Relaxed structures: CoAgCu2Al6

One point defect at a time was put into CoAgCu2Al6: Al vacancy (next to 1 Ag, 6 Al, 1 Co and 3 Cu); Co-on-Cu antisite (next to 8 Al and 3 Co). The perfect cell has 30 atoms. Its lattice was held, and the atoms relaxed.

A neutral Al vacancy (next to 1 Ag, 6 Al, 1 Co and 3 Cu) in CoAgCu2Al6 (P3m1), 30-atom cell, relaxed in PBEsol (VASP):
{"group": "P31m", "cell": {"a": 7.168, "c": 10.017}, "sites": [["Ag", "1a", 0, 0, 0.9257], ["Ag", "2b", "1/3", "2/3", 0.9231], ["Al", "1a", 0, 0, 0.6647], ["Al", "2b", "1/3", "2/3", 0.1954], ["Al", "2b", "1/3", "2/3", 0.661], ["Al", "3c", 0, 0.3036, 0.3175], ["Al", "3c", 0, 0.3338, 0.8131], ["Al", "3c", 0, 0.6624, 0.4652], ["Al", "3c", 0, 0.6905, 0.057], ["Co", "1a", 0, 0, 0.4362], ["Co", "2b", "1/3", "2/3", 0.4275], ["Cu", "3c", 0, 0.3338, 0.5661], ["Cu", "3c", 0, 0.3536, 0.0696]]}

A neutral Co-on-Cu antisite (next to 8 Al and 3 Co) in CoAgCu2Al6 (P3m1), 30-atom cell, relaxed in PBEsol (VASP):
{"group": "P31m", "cell": {"a": 7.168, "c": 10.017}, "sites": [["Ag", "3c", 0, 0.6673, 0.9214], ["Al", "1a", 0, 0, 0.3337], ["Al", "1a", 0, 0, 0.8069], ["Al", "2b", "1/3", "2/3", 0.33], ["Al", "2b", "1/3", "2/3", 0.8126], ["Al", "3c", 0, 0.3261, 0.4797], ["Al", "3c", 0, 0.3333, 0.0283], ["Al", "3c", 0, 0.6668, 0.1932], ["Al", "3c", 0, 0.6808, 0.6598], ["Co", "1a", 0, 0, 0.5705], ["Co", "3c", 0, 0.6604, 0.4264], ["Cu", "1a", 0, 0, 0.0787], ["Cu", "2b", "1/3", "2/3", 0.0784], ["Cu", "2b", "1/3", "2/3", 0.5711]]}
